Hexagonal ZrCuSi from first principles

ZrCuSi was modelled from ZrCuGa (P-6m2) by replacing Ga by Si.

Method
The geometry is from r2SCAN (our DFT code, 500 eV cutoff) under symmetry constraints. Values from the hybrid HSE06 (our DFT code) follow a separate relaxation.

Computing times, on virtual CPUs of a shared AMD EPYC server
Method | k-points | One run
r2SCAN (our DFT code) | 10×10×6 | 43 s on 1 CPU
SCAN (GPAW) | 10×10×6 | not given
TM (VASP) | 10×10×6 | not given
HSE06 (our DFT code) | 8×8×5 | 42 s on 4 CPUs
One run is the wall time to compute the 6-atom cell from scratch, at fixed geometry with those k-points, plus any analysis of its bands, orbitals and charges, which differs between methods.

The plasma energy is the unscreened one, from the bands' slopes on the Fermi surface, which was sampled on a fine grid of its own, and not on the k-mesh. It is not the plasmon's energy, which is shifted by transitions between bands. Among metals that have been measured, Drude fits to optical data mostly come within 10% of such values for simple and noble metals. They are up to about 40% lower for transition metals and their compounds, and lower still for strongly correlated ones. The mean over directions is a root mean square. The product ρλ of resistivity and mean free path follows from the Fermi surface alone, which was sampled on a fine grid of its own, and not on the k-mesh. It assumes one mean free path λ for all electrons, and gives neither ρ nor λ by itself. The smaller it is, the less resistivity a thin film's or wire's surfaces add. As a guide to real films it is rough: among metals that have been measured, fits to resistivity against thickness match it for some, and are larger for most, at times tenfold. The mean over directions is a harmonic one. HSE06 tends to make a metal's bands too wide and its moments too large, so a GGA is often nearer to measurement.

Structure
{"space_group": "P-6m2 (No. 187)", "abc_angstrom": [3.903, 3.903, 3.626], "angles": [90, 90, 120], "sites": [["Cu", "1d", 0.3333, 0.6667, 0.5], ["Si", "1f", 0.6667, 0.3333, 0.5], ["Zr", "1a", 0, 0, 0]]}

Properties
Property | Method and value
Formation energy (eV/atom) | r2SCAN gives −0.669, HSE06 gives −0.649
Volume per atom (Å³) | r2SCAN gives 15.95, HSE06 gives 15.95
Drude plasma energy (mean over directions), in eV | r2SCAN gives 4.68
Resistivity times mean free path, ρλ (mean over directions), in 10⁻¹⁶ Ω m² | r2SCAN gives 12.0

It has no band gap in r2SCAN, and the states at the Fermi level are mainly Zr d. It has none in HSE06 either. In VASP, PBEsol gives a Drude plasma energy (mean over directions) of 4.14 eV (while in our DFT code it gives 4.32 eV).

Stability
At 0 K, PBEsol in our DFT code finds an imaginary vibration in a supercell of 192 atoms, which may only come from too few k-points, though PBEsol in the program VASP finds no imaginary vibration at the zone centre.